Relaxed structures: Zr2TaNbTe8

In Zr2TaNbTe8, one Te atom in 24 (site 1 of 4) was replaced by Se, Sb or Bi. All runs used one cell of 36 atoms, in which the atoms and the lattice relaxed.

Zr2TaNbTe8 (P-3m1), relaxed in r2SCAN+D3(BJ):
{"group": "P-3m1", "cell": {"a": 3.832, "c": 27.087}, "sites": [["Nb", "1b", 0, 0, 0.5], ["Ta", "1a", 0, 0, 0], ["Te", "2d", "1/3", "2/3", 0.1826], ["Te", "2d", "1/3", "2/3", 0.4353], ["Te", "2d", "1/3", "2/3", 0.6817], ["Te", "2d", "1/3", "2/3", 0.9359], ["Zr", "2c", 0, 0, 0.2505]]}

Zr2TaNbTe8 (P-3m1), relaxed in rVV10:
{"group": "P-3m1", "cell": {"a": 3.876, "c": 27.237}, "sites": [["Nb", "1b", 0, 0, 0.5], ["Ta", "1a", 0, 0, 0], ["Te", "2d", "1/3", "2/3", 0.0651], ["Te", "2d", "1/3", "2/3", 0.3189], ["Te", "2d", "1/3", "2/3", 0.5656], ["Te", "2d", "1/3", "2/3", 0.8183], ["Zr", "2c", 0, 0, 0.2503]]}

Se substituting for Te (site 1 of 4) in Zr2TaNbTe8 (P-3m1), 1 in 24, relaxed in r2SCAN+D3(BJ):
{"group": "P31m", "cell": {"a": 6.625, "c": 27.013}, "sites": [["Nb", "3c", 0, 0.6823, 0.4975], ["Se", "1a", 0, 0, 0.4405], ["Ta", "3c", 0, 0.6667, 0.0004], ["Te", "1a", 0, 0, 0.1837], ["Te", "1a", 0, 0, 0.6807], ["Te", "1a", 0, 0, 0.936], ["Te", "2b", "1/3", "2/3", 0.1837], ["Te", "2b", "1/3", "2/3", 0.4339], ["Te", "2b", "1/3", "2/3", 0.6809], ["Te", "2b", "1/3", "2/3", 0.936], ["Te", "3c", 0, 0.3324, 0.32], ["Te", "3c", 0, 0.3333, 0.8171], ["Te", "3c", 0, 0.3333, 0.0648], ["Te", "3c", 0, 0.3402, 0.5629], ["Zr", "3c", 0, 0.6663, 0.2519], ["Zr", "3c", 0, 0.6667, 0.7489]]}

Se substituting for Te (site 1 of 4) in Zr2TaNbTe8 (P-3m1), 1 in 24, relaxed in rVV10:
{"group": "P31m", "cell": {"a": 6.7, "c": 27.174}, "sites": [["Nb", "3c", 0, 0.6846, 0.4975], ["Se", "1a", 0, 0, 0.439], ["Ta", "3c", 0, 0.6659, 0.0004], ["Te", "1a", 0, 0, 0.1829], ["Te", "1a", 0, 0, 0.6799], ["Te", "1a", 0, 0, 0.9352], ["Te", "2b", "1/3", "2/3", 0.1828], ["Te", "2b", "1/3", "2/3", 0.4334], ["Te", "2b", "1/3", "2/3", 0.6802], ["Te", "2b", "1/3", "2/3", 0.935], ["Te", "3c", 0, 0.3322, 0.3207], ["Te", "3c", 0, 0.333, 0.0657], ["Te", "3c", 0, 0.3333, 0.818], ["Te", "3c", 0, 0.3407, 0.5637], ["Zr", "3c", 0, 0.6662, 0.2518], ["Zr", "3c", 0, 0.6667, 0.749]]}

Sb substituting for Te (site 1 of 4) in Zr2TaNbTe8 (P-3m1), 1 in 24, relaxed in r2SCAN+D3(BJ):
{"group": "P31m", "cell": {"a": 6.638, "c": 26.894}, "sites": [["Nb", "3c", 0, 0.6728, 0.498], ["Sb", "1a", 0, 0, 0.4321], ["Ta", "3c", 0, 0.6666, 0.0007], ["Te", "1a", 0, 0, 0.184], ["Te", "1a", 0, 0, 0.6806], ["Te", "1a", 0, 0, 0.9361], ["Te", "2b", "1/3", "2/3", 0.1839], ["Te", "2b", "1/3", "2/3", 0.4336], ["Te", "2b", "1/3", "2/3", 0.6807], ["Te", "2b", "1/3", "2/3", 0.9361], ["Te", "3c", 0, 0.3317, 0.3205], ["Te", "3c", 0, 0.3332, 0.0653], ["Te", "3c", 0, 0.3333, 0.8173], ["Te", "3c", 0, 0.3359, 0.5633], ["Zr", "3c", 0, 0.6663, 0.2522], ["Zr", "3c", 0, 0.6666, 0.7489]]}

Sb substituting for Te (site 1 of 4) in Zr2TaNbTe8 (P-3m1), 1 in 24, relaxed in rVV10:
{"group": "P31m", "cell": {"a": 6.719, "c": 27.055}, "sites": [["Nb", "3c", 0, 0.6726, 0.4988], ["Sb", "1a", 0, 0, 0.4317], ["Ta", "3c", 0, 0.6665, 0.0004], ["Te", "1a", 0, 0, 0.1827], ["Te", "1a", 0, 0, 0.6802], ["Te", "1a", 0, 0, 0.935], ["Te", "2b", "1/3", "2/3", 0.1825], ["Te", "2b", "1/3", "2/3", 0.4334], ["Te", "2b", "1/3", "2/3", 0.6804], ["Te", "2b", "1/3", "2/3", 0.935], ["Te", "3c", 0, 0.3317, 0.3205], ["Te", "3c", 0, 0.3332, 0.0659], ["Te", "3c", 0, 0.3333, 0.8182], ["Te", "3c", 0, 0.3357, 0.5647], ["Zr", "3c", 0, 0.6662, 0.2515], ["Zr", "3c", 0, 0.6666, 0.7492]]}

Bi substituting for Te (site 1 of 4) in Zr2TaNbTe8 (P-3m1), 1 in 24, relaxed in r2SCAN+D3(BJ):
{"group": "P31m", "cell": {"a": 6.64, "c": 26.942}, "sites": [["Bi", "1a", 0, 0, 0.4298], ["Nb", "3c", 0, 0.6654, 0.5003], ["Ta", "3c", 0, 0.6666, 0.0003], ["Te", "1a", 0, 0, 0.183], ["Te", "1a", 0, 0, 0.6811], ["Te", "1a", 0, 0, 0.9358], ["Te", "2b", "1/3", "2/3", 0.1829], ["Te", "2b", "1/3", "2/3", 0.4348], ["Te", "2b", "1/3", "2/3", 0.6812], ["Te", "2b", "1/3", "2/3", 0.9358], ["Te", "3c", 0, 0.3325, 0.3192], ["Te", "3c", 0, 0.3327, 0.5648], ["Te", "3c", 0, 0.3333, 0.8174], ["Te", "3c", 0, 0.3333, 0.0647], ["Zr", "3c", 0, 0.6664, 0.251], ["Zr", "3c", 0, 0.6666, 0.7493]]}

Bi substituting for Te (site 1 of 4) in Zr2TaNbTe8 (P-3m1), 1 in 24, relaxed in rVV10:
{"group": "P31m", "cell": {"a": 6.721, "c": 27.11}, "sites": [["Bi", "1a", 0, 0, 0.4292], ["Nb", "3c", 0, 0.663, 0.5007], ["Ta", "3c", 0, 0.6666, 0.0002], ["Te", "1a", 0, 0, 0.1819], ["Te", "1a", 0, 0, 0.6808], ["Te", "1a", 0, 0, 0.9349], ["Te", "2b", "1/3", "2/3", 0.1818], ["Te", "2b", "1/3", "2/3", 0.4341], ["Te", "2b", "1/3", "2/3", 0.6808], ["Te", "2b", "1/3", "2/3", 0.9349], ["Te", "3c", 0, 0.3318, 0.5658], ["Te", "3c", 0, 0.3325, 0.3194], ["Te", "3c", 0, 0.3333, 0.8184], ["Te", "3c", 0, 0.3333, 0.0654], ["Zr", "3c", 0, 0.6664, 0.2505], ["Zr", "3c", 0, 0.6665, 0.7496]]}
